Orthorhombic YAl2GaN4 from first principles

YAl2GaN4 was derived from YSc3N4 (Cmmm; itself made from ScN by substitution) by replacing 66.7% of the Sc by Al in an ordered pattern, then replacing Sc by Ga.

The geometry is from PBE (VASP, 520 eV cutoff) under symmetry constraints. Single-point runs followed with r2SCAN (VASP). Values from the machine-learned potential PET-MAD-S 1.6 follow a separate relaxation.

Computing times, on virtual CPUs of a shared server
Method | k-points | One run
PBE (VASP) | 5×5×9 | 2.9 min on 1 CPU
r2SCAN (VASP) | 5×5×9 | 4.2 min on 2 CPUs
PET-MAD-S 1.6 | n/a | under 1 s on 1 CPU
One run is the wall time to compute the 8-atom cell from scratch, at fixed geometry with those k-points, plus any analysis of its bands, orbitals and charges, which differs between methods.

In PBE, the valence edge lies off the points of symmetry and was only roughly located, which at times puts the hole mass 10% or more off.

data_YAl2GaN4
_symmetry_space_group_name_H-M 'Cmmm'
_symmetry_Int_Tables_number 65
_cell_length_a 6.192
_cell_length_b 8.659
_cell_length_c 3.139
_cell_angle_alpha 90
_cell_angle_beta 90
_cell_angle_gamma 90
loop_
_atom_site_label
_atom_site_fract_x
_atom_site_fract_y
_atom_site_fract_z
N1 0 0.2618 0
N2 0.2673 0 0.5
Ga1 0 0.5 0
Al1 0.25 0.25 0.5
Y1 0 0 0

Y has 6 N at 2.27 to 2.28 Å; Al has 6 N at 2.17 to 2.21 Å; Ga has 6 N at 2.06 to 2.13 Å.

At 0 K, PET-MAD-S 1.6 finds it unstable, with imaginary vibration at the zone centre (down to 27i cm⁻¹).

Property | PBE | PET-MAD-S 1.6 | r2SCAN
Band gap (eV) | 1.86 | n/a | 2.49
Formation energy (eV/atom) | −0.800 | −1.037 | n/a
Volume per atom (Å³) | 10.52 | 10.23 | n/a
Harmonic-mean hole mass (m_e) | 0.62 | n/a | n/a

In PBE the gap is indirect; the valence edge is mainly N p.